Relaxed structures: Zr5Ge3

In Zr5Ge3, one Zr atom in 20 (8-fold site) was replaced by Mn, Sr or Sn. All runs used one cell of 32 atoms, in which the atoms and the lattice relaxed.

Mn substituting for Zr (8-fold site) in Zr5Ge3 (P63/mcm), 1 in 20, spin-polarized, relaxed in r2SCAN:
{"group": "P312", "cell": {"a": 8.051, "c": 11.198}, "sites": [["Ge", "6l", 0.0011, 0.3885, 0.3749], ["Ge", "6l", 0.0015, 0.3894, 0.8773], ["Mn", "1c", "1/3", "2/3", 0], ["Zr", "1d", "1/3", "2/3", 0.5], ["Zr", "1e", "2/3", "1/3", 0], ["Zr", "1f", "2/3", "1/3", 0.5], ["Zr", "2h", "1/3", "2/3", 0.2467], ["Zr", "2i", "2/3", "1/3", 0.25], ["Zr", "6l", 0.0001, 0.2547, 0.1241], ["Zr", "6l", 0.2535, 0.0003, 0.6261]]}

Mn substituting for Zr (8-fold site) in Zr5Ge3 (P63/mcm), 1 in 20, spin-polarized, relaxed in PBEsol:
{"group": "P312", "cell": {"a": 7.974, "c": 11.032}, "sites": [["Ge", "6l", 0.0015, 0.39, 0.3741], ["Ge", "6l", 0.0033, 0.3924, 0.8801], ["Mn", "1c", "1/3", "2/3", 0], ["Zr", "1d", "1/3", "2/3", 0.5], ["Zr", "1e", "2/3", "1/3", 0], ["Zr", "1f", "2/3", "1/3", 0.5], ["Zr", "2h", "1/3", "2/3", 0.2427], ["Zr", "2i", "2/3", "1/3", 0.2495], ["Zr", "6l", 0.2528, 0.0001, 0.6268], ["Zr", "6l", 0.2533, 0, 0.1238]]}

Mn substituting for Zr (8-fold site) in Zr5Ge3 (P63/mcm), 1 in 20, spin-polarized, relaxed in HSE06:
{"group": "P312", "cell": {"a": 8.03, "c": 11.19}, "sites": [["Ge", "6l", 0.0004, 0.3893, 0.876], ["Ge", "6l", 0.0009, 0.389, 0.3752], ["Mn", "1c", "1/3", "2/3", 0], ["Zr", "1d", "1/3", "2/3", 0.5], ["Zr", "1e", "2/3", "1/3", 0], ["Zr", "1f", "2/3", "1/3", 0.5], ["Zr", "2h", "1/3", "2/3", 0.2486], ["Zr", "2i", "2/3", "1/3", 0.2504], ["Zr", "6l", 0.2532, 0.0003, 0.6256], ["Zr", "6l", 0.2539, 0.0002, 0.1246]]}

Sr substituting for Zr (8-fold site) in Zr5Ge3 (P63/mcm), 1 in 20, relaxed in r2SCAN:
{"group": "P312", "cell": {"a": 8.117, "c": 11.364}, "sites": [["Ge", "6l", 0.0001, 0.3869, 0.3766], ["Ge", "6l", 0.388, 0.0066, 0.8679], ["Sr", "1c", "1/3", "2/3", 0], ["Zr", "1d", "1/3", "2/3", 0.5], ["Zr", "1e", "2/3", "1/3", 0], ["Zr", "1f", "2/3", "1/3", 0.5], ["Zr", "2h", "1/3", "2/3", 0.2546], ["Zr", "2i", "2/3", "1/3", 0.2528], ["Zr", "6l", 0.2512, 0.0007, 0.1298], ["Zr", "6l", 0.2549, 0.0007, 0.6221]]}

Sr substituting for Zr (8-fold site) in Zr5Ge3 (P63/mcm), 1 in 20, relaxed in PBEsol:
{"group": "P312", "cell": {"a": 8.046, "c": 11.221}, "sites": [["Ge", "6l", 0.0003, 0.3883, 0.3764], ["Ge", "6l", 0.3894, 0.0068, 0.8683], ["Sr", "1c", "1/3", "2/3", 0], ["Zr", "1d", "1/3", "2/3", 0.5], ["Zr", "1e", "2/3", "1/3", 0], ["Zr", "1f", "2/3", "1/3", 0.5], ["Zr", "2h", "1/3", "2/3", 0.2535], ["Zr", "2i", "2/3", "1/3", 0.2528], ["Zr", "6l", 0.2503, 0.0004, 0.129], ["Zr", "6l", 0.2538, 0.0007, 0.6226]]}

Sr substituting for Zr (8-fold site) in Zr5Ge3 (P63/mcm), 1 in 20, relaxed in HSE06:
{"group": "P312", "cell": {"a": 8.09, "c": 11.326}, "sites": [["Ge", "6l", 0, 0.3877, 0.3766], ["Ge", "6l", 0.3888, 0.0065, 0.8681], ["Sr", "1c", "1/3", "2/3", 0], ["Zr", "1d", "1/3", "2/3", 0.5], ["Zr", "1e", "2/3", "1/3", 0], ["Zr", "1f", "2/3", "1/3", 0.5], ["Zr", "2h", "1/3", "2/3", 0.2545], ["Zr", "2i", "2/3", "1/3", 0.2528], ["Zr", "6l", 0.2511, 0.0009, 0.1298], ["Zr", "6l", 0.2545, 0.0007, 0.6221]]}

Sn substituting for Zr (8-fold site) in Zr5Ge3 (P63/mcm), 1 in 20, relaxed in r2SCAN:
{"group": "P312", "cell": {"a": 8.098, "c": 11.255}, "sites": [["Ge", "6l", 0.0024, 0.3885, 0.3767], ["Ge", "6l", 0.3906, 0.0117, 0.8696], ["Sn", "1c", "1/3", "2/3", 0], ["Zr", "1d", "1/3", "2/3", 0.5], ["Zr", "1e", "2/3", "1/3", 0], ["Zr", "1f", "2/3", "1/3", 0.5], ["Zr", "2h", "1/3", "2/3", 0.2442], ["Zr", "2i", "2/3", "1/3", 0.2534], ["Zr", "6l", 0.0022, 0.2552, 0.1251], ["Zr", "6l", 0.2542, 0.0007, 0.6259]]}

Sn substituting for Zr (8-fold site) in Zr5Ge3 (P63/mcm), 1 in 20, relaxed in PBEsol:
{"group": "P312", "cell": {"a": 8.026, "c": 11.138}, "sites": [["Ge", "6l", 0.0022, 0.3896, 0.3766], ["Ge", "6l", 0.3918, 0.0113, 0.8697], ["Sn", "1c", "1/3", "2/3", 0], ["Zr", "1d", "1/3", "2/3", 0.5], ["Zr", "1e", "2/3", "1/3", 0], ["Zr", "1f", "2/3", "1/3", 0.5], ["Zr", "2h", "1/3", "2/3", 0.2451], ["Zr", "2i", "2/3", "1/3", 0.2535], ["Zr", "6l", 0.0021, 0.2539, 0.1251], ["Zr", "6l", 0.2532, 0.0005, 0.6259]]}

Sn substituting for Zr (8-fold site) in Zr5Ge3 (P63/mcm), 1 in 20, relaxed in HSE06:
{"group": "P312", "cell": {"a": 8.072, "c": 11.217}, "sites": [["Ge", "6l", 0.0023, 0.3892, 0.3768], ["Ge", "6l", 0.3914, 0.0115, 0.8697], ["Sn", "1c", "1/3", "2/3", 0], ["Zr", "1d", "1/3", "2/3", 0.5], ["Zr", "1e", "2/3", "1/3", 0], ["Zr", "1f", "2/3", "1/3", 0.5], ["Zr", "2h", "1/3", "2/3", 0.2437], ["Zr", "2i", "2/3", "1/3", 0.2533], ["Zr", "6l", 0.0016, 0.2543, 0.1256], ["Zr", "6l", 0.2539, 0.0008, 0.6258]]}
